Relaxed structures: HfSSe

In HfSSe, every Hf atom was replaced by Ti, Ge, Zr or Sn. Each began in the structure of HfSSe, and the atoms and the lattice relaxed within its symmetry.

TiSSe (P3m1), relaxed in r2SCAN+D3(BJ):
{"group": "P3m1", "cell": {"a": 3.465, "c": 17.678}, "sites": [["S", "1a", 0, 0, 0.592], ["S", "1a", 0, 0, 0.9118], ["S", "1c", "2/3", "1/3", 0.7484], ["Se", "1a", 0, 0, 0.25], ["Se", "1c", "2/3", "1/3", 0.0774], ["Se", "1c", "2/3", "1/3", 0.4252], ["Ti", "1b", "1/3", "2/3", 0.3377], ["Ti", "1b", "1/3", "2/3", 0.6703], ["Ti", "1b", "1/3", "2/3", 0.9872]]}

TiSSe (P3m1), relaxed in rVV10:
{"group": "P3m1", "cell": {"a": 3.504, "c": 17.789}, "sites": [["S", "1a", 0, 0, 0.5917], ["S", "1a", 0, 0, 0.9109], ["S", "1c", "2/3", "1/3", 0.7491], ["Se", "1a", 0, 0, 0.2489], ["Se", "1c", "2/3", "1/3", 0.0781], ["Se", "1c", "2/3", "1/3", 0.4269], ["Ti", "1b", "1/3", "2/3", 0.3379], ["Ti", "1b", "1/3", "2/3", 0.6705], ["Ti", "1b", "1/3", "2/3", 0.9861]]}

GeSSe (P3m1), relaxed in r2SCAN+D3(BJ):
{"group": "P3m1", "cell": {"a": 3.501, "c": 18.048}, "sites": [["Ge", "1b", "1/3", "2/3", 0.3371], ["Ge", "1b", "1/3", "2/3", 0.6706], ["Ge", "1b", "1/3", "2/3", 0.9898], ["S", "1a", 0, 0, 0.5953], ["S", "1a", 0, 0, 0.9144], ["S", "1c", "2/3", "1/3", 0.7456], ["Se", "1a", 0, 0, 0.2532], ["Se", "1c", "2/3", "1/3", 0.0732], ["Se", "1c", "2/3", "1/3", 0.4209]]}

GeSSe (P3m1), relaxed in rVV10:
{"group": "P3m1", "cell": {"a": 3.584, "c": 17.859}, "sites": [["Ge", "1b", "1/3", "2/3", 0.3375], ["Ge", "1b", "1/3", "2/3", 0.6716], ["Ge", "1b", "1/3", "2/3", 0.9881], ["S", "1a", 0, 0, 0.5933], ["S", "1a", 0, 0, 0.9101], ["S", "1c", "2/3", "1/3", 0.7492], ["Se", "1a", 0, 0, 0.249], ["Se", "1c", "2/3", "1/3", 0.0758], ["Se", "1c", "2/3", "1/3", 0.4254]]}

ZrSSe (P3m1), relaxed in r2SCAN+D3(BJ):
{"group": "P3m1", "cell": {"a": 3.727, "c": 18.028}, "sites": [["S", "1a", 0, 0, 0.5912], ["S", "1a", 0, 0, 0.9129], ["S", "1c", "2/3", "1/3", 0.7481], ["Se", "1a", 0, 0, 0.2479], ["Se", "1c", "2/3", "1/3", 0.0795], ["Se", "1c", "2/3", "1/3", 0.4246], ["Zr", "1b", "1/3", "2/3", 0.3362], ["Zr", "1b", "1/3", "2/3", 0.6697], ["Zr", "1b", "1/3", "2/3", 0.9898]]}

ZrSSe (P3m1), relaxed in rVV10:
{"group": "P3m1", "cell": {"a": 3.761, "c": 18.022}, "sites": [["S", "1a", 0, 0, 0.5903], ["S", "1a", 0, 0, 0.9113], ["S", "1c", "2/3", "1/3", 0.7493], ["Se", "1a", 0, 0, 0.2463], ["Se", "1c", "2/3", "1/3", 0.0808], ["Se", "1c", "2/3", "1/3", 0.4266], ["Zr", "1b", "1/3", "2/3", 0.3365], ["Zr", "1b", "1/3", "2/3", 0.6699], ["Zr", "1b", "1/3", "2/3", 0.9889]]}

SnSSe (P3m1), relaxed in r2SCAN+D3(BJ):
{"group": "P3m1", "cell": {"a": 3.742, "c": 18.265}, "sites": [["S", "1a", 0, 0, 0.5919], ["S", "1a", 0, 0, 0.9109], ["S", "1c", "2/3", "1/3", 0.7488], ["Se", "1a", 0, 0, 0.2494], ["Se", "1c", "2/3", "1/3", 0.0771], ["Se", "1c", "2/3", "1/3", 0.4245], ["Sn", "1b", "1/3", "2/3", 0.337], ["Sn", "1b", "1/3", "2/3", 0.6705], ["Sn", "1b", "1/3", "2/3", 0.9898]]}

SnSSe (P3m1), relaxed in rVV10:
{"group": "P3m1", "cell": {"a": 3.837, "c": 17.839}, "sites": [["S", "1a", 0, 0, 0.589], ["S", "1a", 0, 0, 0.9062], ["S", "1c", "2/3", "1/3", 0.7526], ["Se", "1a", 0, 0, 0.2456], ["Se", "1c", "2/3", "1/3", 0.08], ["Se", "1c", "2/3", "1/3", 0.4293], ["Sn", "1b", "1/3", "2/3", 0.3376], ["Sn", "1b", "1/3", "2/3", 0.671], ["Sn", "1b", "1/3", "2/3", 0.9886]]}

GeSSe (P3m1), held on the lattice of HfSSe, relaxed in r2SCAN+D3(BJ):
{"group": "P3m1", "cell": {"a": 3.69, "c": 18.135}, "sites": [["Ge", "1b", "1/3", "2/3", 0.3377], ["Ge", "1b", "1/3", "2/3", 0.671], ["Ge", "1b", "1/3", "2/3", 0.989], ["S", "1a", 0, 0, 0.5987], ["S", "1a", 0, 0, 0.9158], ["S", "1c", "2/3", "1/3", 0.7431], ["Se", "1a", 0, 0, 0.2565], ["Se", "1c", "2/3", "1/3", 0.0694], ["Se", "1c", "2/3", "1/3", 0.4187]]}

GeSSe (P3m1), held on the lattice of HfSSe, relaxed in rVV10:
{"group": "P3m1", "cell": {"a": 3.731, "c": 18.081}, "sites": [["Ge", "1b", "1/3", "2/3", 0.3391], ["Ge", "1b", "1/3", "2/3", 0.6723], ["Ge", "1b", "1/3", "2/3", 0.9861], ["S", "1a", 0, 0, 0.5965], ["S", "1a", 0, 0, 0.9099], ["S", "1c", "2/3", "1/3", 0.7475], ["Se", "1a", 0, 0, 0.2534], ["Se", "1c", "2/3", "1/3", 0.0706], ["Se", "1c", "2/3", "1/3", 0.4244]]}
